Tetragonal SbAsSe from first principles

This crystal was derived from UAsSe (P4/nmm) by replacing U by Sb.

Method
PBEsol: plane-wave DFT (VASP), gave the structure
mBEEF: meta-GGA DFT (VASP), relaxed for itself
r2SCAN: meta-GGA DFT (VASP), relaxed for itself

Computing times, on virtual CPUs of a shared Intel Xeon server
Method | k-points | One run
PBEsol (VASP) | 10×10×5 | 44 s on 1 CPU
mBEEF (VASP) | 10×10×5 | 78 s on 2 CPUs
r2SCAN (VASP) | 10×10×5 | 2 min on 1 CPU
HSE06 (VASP) | 8×8×4 | 6 min on 12 CPUs
One run is the wall time to compute the 6-atom cell from scratch, at fixed geometry with those k-points, plus any analysis of its bands, orbitals and charges, which differs between methods. HSE06 (VASP) takes its exact exchange from every second k-point along each axis.

A machine-learned potential finds that this structure, once disturbed, distorts and gains at least 160 meV per atom. mBEEF is a meta-GGA that was fitted to molecules, solids and adsorption together. The density of states is a broadened average over interpolated bands, and can be 20% or more from the value at the Fermi level itself.

Structure
The crystal is tetragonal (P4/nmm). Its primitive cell in extended XYZ format, in Å:
6
Lattice="3.9195 0 0 0 3.9195 0 0 0 8.7544" pbc="T T T"
As 0 0 0
As 1.96 1.96 0
Se 1.96 0 5.418
Se 0 1.96 3.337
Sb 1.96 0 2.445
Sb 0 1.96 6.31

Stability
At 0 K, PBEsol finds it unstable, with imaginary vibration at the zone centre (down to 115i cm⁻¹).

Properties
Property | PBEsol | mBEEF | r2SCAN
Formation energy (eV/atom) | 0.019 | 0.158 | 0.115
Volume per atom (Å³) | 22.41 | 22.58 | 23.07
Density of states at E_F (states/eV per atom) | 0.34 | 0.34 | 0.33
Highest phonon at Γ (cm⁻¹) | 134 | n/a | 135

It has no band gap in PBEsol, and the states at the Fermi level are mainly As p and Se p. It has none in HSE06 either. The machine-learned potential MACE-MPA-0 has no result, as it relaxes the crystal to another structure.